Relaxed structures: WMoRu5Ir

Shear strain was applied to WMoRu5Ir between [100] and [001]. The strain is the decrease of the right angle between them, in hundredths of a radian. Indices refer to the conventional cell of the ordered crystal (Amm2). On the hexagonal axes of the simpler crystal in which Ru and Ir aren't told apart, [001] is of the type <10-10> and [100] is of the type <0001>. Only the atoms relaxed in the strained cells.

WMoRu5Ir (Amm2), relaxed in MS2 (VASP):
{"group": "Amm2", "cell": {"a": 4.318, "b": 5.44, "c": 9.411}, "sites": [["Ir", "2b", 0.5, 0, 0.1661], ["Mo", "2b", 0.5, 0, 0.666], ["Ru", "2a", 0, 0, 0.8334], ["Ru", "4d", 0, 0.2494, 0.5822], ["Ru", "4e", 0.5, 0.2494, 0.4176], ["W", "2a", 0, 0, 0.3349]]}

WMoRu5Ir (Amm2), relaxed in LDA (SIESTA):
{"group": "Amm2", "cell": {"a": 4.307, "b": 5.425, "c": 9.383}, "sites": [["Ir", "2b", 0.5, 0, 0.1656], ["Mo", "2b", 0.5, 0, 0.6664], ["Ru", "2a", 0, 0, 0.8332], ["Ru", "4d", 0, 0.2489, 0.5824], ["Ru", "4e", 0.5, 0.2497, 0.9178], ["W", "2a", 0, 0, 0.3345]]}

WMoRu5Ir (Amm2), +1.2% shear strain between [100] and [001], relaxed in r2SCAN (VASP):
{"group": "Cm", "cell": {"a": 9.487, "b": 5.482, "c": 4.346, "beta": 90.69}, "sites": [["Ir", "2a", 0.3341, 0.5, 0.4996], ["Mo", "2a", 0.3343, 0, 0.5], ["Ru", "2a", 0.1671, 0, 0.0006], ["Ru", "4b", 0.082, 0.2509, 0.5003], ["Ru", "4b", 0.4176, 0.2482, 0.9998], ["W", "2a", 0.1652, 0.5, 0.9998]]}

WMoRu5Ir (Amm2), +1.2% shear strain between [100] and [001], relaxed in PBEsol (Quantum ESPRESSO):
{"group": "Cm", "cell": {"a": 9.425, "b": 5.447, "c": 4.322, "beta": 90.69}, "sites": [["Ir", "2a", 0.3344, 0.5, 0.4997], ["Mo", "2a", 0.3341, 0, 0.5], ["Ru", "2a", 0.1669, 0, 0.0005], ["Ru", "4b", 0.082, 0.2503, 0.5002], ["Ru", "4b", 0.4176, 0.2485, 0.9998], ["W", "2a", 0.1653, 0.5, 0.9998]]}

WMoRu5Ir (Amm2), +1.2% shear strain between [100] and [001], relaxed in MS2 (VASP):
{"group": "Cm", "cell": {"a": 9.411, "b": 5.439, "c": 4.318, "beta": 90.69}, "sites": [["Ir", "2a", 0.334, 0.5, 0.4996], ["Mo", "2a", 0.334, 0, 0.5], ["Ru", "2a", 0.1666, 0, 0.0004], ["Ru", "4b", 0.0824, 0.2506, 0.5002], ["Ru", "4b", 0.4178, 0.2494, 0.9999], ["W", "2a", 0.165, 0.5, 0.9998]]}

WMoRu5Ir (Amm2), +1.2% shear strain between [100] and [001], relaxed in LDA (SIESTA):
{"group": "Cm", "cell": {"a": 9.384, "b": 5.425, "c": 4.307, "beta": 90.69}, "sites": [["Ir", "2a", 0.3345, 0.5, 0.4997], ["Mo", "2a", 0.3336, 0, 0.5], ["Ru", "2a", 0.1668, 0, 0.0005], ["Ru", "4b", 0.0822, 0.2497, 0.5002], ["Ru", "4b", 0.4176, 0.2489, 0.9998], ["W", "2a", 0.1655, 0.5, 0.9998]]}

WMoRu5Ir (Amm2), +2.4% shear strain between [100] and [001], relaxed in r2SCAN (VASP):
{"group": "Cm", "cell": {"a": 9.487, "b": 5.482, "c": 4.346, "beta": 91.38}, "sites": [["Ir", "2a", 0.3342, 0.5, 0.4991], ["Mo", "2a", 0.3344, 0, 0.5], ["Ru", "2a", 0.167, 0, 0.0012], ["Ru", "4b", 0.0821, 0.2509, 0.5005], ["Ru", "4b", 0.4176, 0.2482, 0.9995], ["W", "2a", 0.1651, 0.5, 0.9996]]}

WMoRu5Ir (Amm2), +2.4% shear strain between [100] and [001], relaxed in PBEsol (Quantum ESPRESSO):
{"group": "Cm", "cell": {"a": 9.425, "b": 5.447, "c": 4.322, "beta": 91.38}, "sites": [["Ir", "2a", 0.3345, 0.5, 0.4994], ["Mo", "2a", 0.3342, 0, 0.5], ["Ru", "2a", 0.1669, 0, 0.001], ["Ru", "4b", 0.0821, 0.2502, 0.5003], ["Ru", "4b", 0.4176, 0.2485, 0.9997], ["W", "2a", 0.1652, 0.5, 0.9997]]}

WMoRu5Ir (Amm2), +2.4% shear strain between [100] and [001], relaxed in MS2 (VASP):
{"group": "Cm", "cell": {"a": 9.411, "b": 5.439, "c": 4.319, "beta": 91.38}, "sites": [["Ir", "2a", 0.334, 0.5, 0.4993], ["Mo", "2a", 0.3341, 0, 0.5001], ["Ru", "2a", 0.1665, 0, 0.0008], ["Ru", "4b", 0.0825, 0.2506, 0.5004], ["Ru", "4b", 0.4177, 0.2494, 0.9998], ["W", "2a", 0.165, 0.5, 0.9995]]}

WMoRu5Ir (Amm2), +2.4% shear strain between [100] and [001], relaxed in LDA (SIESTA):
{"group": "Cm", "cell": {"a": 9.384, "b": 5.425, "c": 4.307, "beta": 91.38}, "sites": [["Ir", "2a", 0.3345, 0.5, 0.4994], ["Mo", "2a", 0.3337, 0, 0.5001], ["Ru", "2a", 0.1667, 0, 0.001], ["Ru", "4b", 0.0822, 0.2497, 0.5003], ["Ru", "4b", 0.4175, 0.2489, 0.9997], ["W", "2a", 0.1654, 0.5, 0.9996]]}

WMoRu5Ir (Amm2), +3.6% shear strain between [100] and [001], relaxed in r2SCAN (VASP):
{"group": "Cm", "cell": {"a": 9.488, "b": 5.482, "c": 4.347, "beta": 92.06}, "sites": [["Ir", "2a", 0.3344, 0.5, 0.4986], ["Mo", "2a", 0.3346, 0, 0.4999], ["Ru", "2a", 0.1669, 0, 0.0019], ["Ru", "4b", 0.0822, 0.2508, 0.5007], ["Ru", "4b", 0.4174, 0.2482, 0.9993], ["W", "2a", 0.1649, 0.5, 0.9995]]}

WMoRu5Ir (Amm2), +3.6% shear strain between [100] and [001], relaxed in PBEsol (Quantum ESPRESSO):
{"group": "Cm", "cell": {"a": 9.426, "b": 5.447, "c": 4.322, "beta": 92.06}, "sites": [["Ir", "2a", 0.3346, 0.5, 0.4991], ["Mo", "2a", 0.3343, 0, 0.4999], ["Ru", "2a", 0.1668, 0, 0.0015], ["Ru", "4b", 0.0822, 0.2502, 0.5005], ["Ru", "4b", 0.4174, 0.2484, 0.9995], ["W", "2a", 0.1651, 0.5, 0.9996]]}

WMoRu5Ir (Amm2), +3.6% shear strain between [100] and [001], relaxed in MS2 (VASP):
{"group": "Cm", "cell": {"a": 9.412, "b": 5.439, "c": 4.319, "beta": 92.06}, "sites": [["Ir", "2a", 0.3342, 0.5, 0.4989], ["Mo", "2a", 0.3342, 0, 0.5], ["Ru", "2a", 0.1664, 0, 0.0012], ["Ru", "4b", 0.0826, 0.2505, 0.5006], ["Ru", "4b", 0.4176, 0.2494, 0.9997], ["W", "2a", 0.1648, 0.5, 0.9994]]}

WMoRu5Ir (Amm2), +3.6% shear strain between [100] and [001], relaxed in LDA (SIESTA):
{"group": "Cm", "cell": {"a": 9.385, "b": 5.425, "c": 4.308, "beta": 92.06}, "sites": [["Ir", "2a", 0.3347, 0.5, 0.499], ["Mo", "2a", 0.3338, 0, 0.5001], ["Ru", "2a", 0.1666, 0, 0.0015], ["Ru", "4b", 0.0824, 0.2497, 0.5005], ["Ru", "4b", 0.4174, 0.2489, 0.9994], ["W", "2a", 0.1653, 0.5, 0.9995]]}
